Crystal record: Mn2InGaO5 (P63/mmc)

The starting structure is that of Zn2InGaO5 (P63/mmc), with Zn replaced by Mn.

VASP relaxed the atoms and the lattice in PBE+U, with PBE PAW potentials (O, Mn_pv, Ga_d, In_d), a 520 eV cutoff, Gaussian smearing of 0.05 eV, U = 3.9 eV on Mn d and 8×8×1 k-points along the computed cell's own vectors. r2SCAN was run once at that geometry, with no U, from the same starting spins. The spins are collinear and spin–orbit coupling is left out, so no moment has an orbital part. An atom's moment is the part within a sphere round it, so the atoms' moments needn't add up to the cell's. In a test, such moments on V to Ni lay typically 0.2 to 0.4 μB from measured ordered moments. In a test, a search of spin orders like the one below ended with antiparallel spins for three in four known antiferromagnets, and with parallel ones for seven in eight ferromagnets.

Computing times, on virtual CPUs of a shared Intel Xeon server
Method | k-points | Work | Runs | Total CPU time
PBE+U (VASP) | 8×8×1 | 1 cell of 18 atoms, relaxed | 7 | 73 min
r2SCAN (VASP) | 8×8×1 | 1 cell of 18 atoms, fixed geometry | 1 | 16 min
A total includes any relaxation, mostly from another method's geometry, and further runs for band edges, spin states, other properties or references, whose cells and meshes can differ.

In a metal, r2SCAN tends to overstate moments. The PBE+U formation energy is against the pure elements, each relaxed by the same method but with no U on Mn. It includes the fitted corrections of Wang et al. (2021) that the Materials Project uses: −0.687 eV for each O and −1.668 eV for each Mn. In a test on known compounds, such values lay typically 0.05 eV per atom from measured enthalpies, and over 0.18 in one case of ten. It doesn't show whether the crystal is stable against other compounds.

The crystal is hexagonal (P63/mmc). Its 18-atom cell in extended XYZ format, in Å:
18
Lattice="3.4301 0 0 -1.7151 2.9706 0 0 0 23.0444" pbc="T T T"
O 0 1.98 12.593
O 0 0 15.322
O 0 1.98 17.283
O 0 0 19.245
O 0 1.98 21.974
O 1.715 0.99 1.071
O 0 0 3.799
O 1.715 0.99 5.761
O 0 0 7.723
O 1.715 0.99 10.451
Mn 0 1.98 14.675
Mn 0 1.98 19.891
Mn 1.715 0.99 3.153
Mn 1.715 0.99 8.369
Ga 0 0 17.283
Ga 0 0 5.761
In 0 0 11.522
In 0 0 0

Spin moments in μB, in the same order of atoms:
PBE+U: 0.01 0.06 0.00 −0.06 −0.01 0.01 0.06 0.00 −0.06 −0.01 4.59 −4.59 4.59 −4.59 0.00 0.00 0.00 0.00
r2SCAN: 0.02 0.12 0.00 −0.12 −0.02 0.02 0.12 0.00 −0.12 −0.02 4.49 −4.49 4.49 −4.49 0.00 0.00 0.00 0.00

Property | Method and value
Net spin moment of the 18-atom cell | PBE+U gives 0.00 μB, r2SCAN gives 0.00 μB
Formation energy | PBE+U gives −2.051 eV/atom
Volume | PBE+U gives 13.04 Å³ per atom

In PBE+U the state given has antiparallel spins that cancel, and no gap or one of under 0.1 eV. Its spins started with sizes of 5 μB on Mn. The crystal was first relaxed from a start with parallel spins, and two other patterns of signs were then tried at that geometry. The lower lay 2 meV per atom of Mn below the first state, so it was relaxed in its turn and is the one given. The first had parallel spins, with a net moment of 20.00 μB for this cell. So small a difference leaves the true order open. The relaxation kept the symmetry of the atoms and their starting spins. Any distortions of under 0.02 Å were then averaged out.